Crystal record: CuAsC2O6 (R-3)

This crystal was derived from CuBiC2O6 (R-3; itself made from FeCO3 by substitution) by replacing Bi by As.

VASP relaxed the cell in PBEsol, with PBE PAW potentials (C, O, Cu, As), a 520 eV cutoff, Gaussian smearing of 0.02 eV. That geometry also served for local-orbital PBE+U+D3 (SIESTA; U = 4.5 eV on Cu 3d). A copy was also relaxed with the machine-learned potential SevenNet-0.

Computing times, on virtual CPUs of a shared server
Method | k-points | One run
PBEsol (VASP) | 7×7×7 | not given
PBE+U+D3 (SIESTA) | 7×7×7 | 2.6 min on 4 CPUs
SevenNet-0 | n/a | under 1 s on 1 CPU
One run is the wall time to compute the 10-atom cell from scratch, at fixed geometry with those k-points, plus any analysis of its bands, orbitals and charges, which differs between methods.

A machine-learned potential finds that this structure, once disturbed, distorts and gains at least 53 meV per atom. The formation energy's elemental references include diamond-cubic C.

data_CuAsC2O6
_symmetry_space_group_name_H-M 'R-3'
_symmetry_Int_Tables_number 148
_cell_length_a 4.758
_cell_length_b 4.758
_cell_length_c 15.597
_cell_angle_alpha 90
_cell_angle_beta 90
_cell_angle_gamma 120
loop_
_atom_site_label
_atom_site_fract_x
_atom_site_fract_y
_atom_site_fract_z
C1 0 0 0.2474
O1 0.3923 0.0618 0.085
Cu1 0 0 0
As1 0 0 0.5

Cu has 6 O at 2.19 Å; As has 6 O at 2.17 Å; C has 3 O at 1.30 Å.

At 0 K, SevenNet-0 finds it unstable against strain.

Band gap (eV): PBEsol gives 0.90, PBE+U+D3 gives 1.38
Formation energy (eV/atom): PBEsol gives −1.055, SevenNet-0 gives −1.024
Volume per atom (Å³): PBEsol gives 10.19, SevenNet-0 gives 10.44
Harmonic-mean electron mass (m_e): PBE+U+D3 gives 1.620
Harmonic-mean hole mass (m_e): PBEsol gives 2.51, PBE+U+D3 gives 2.30

In PBEsol the gap is indirect; the valence edge is mainly Cu d.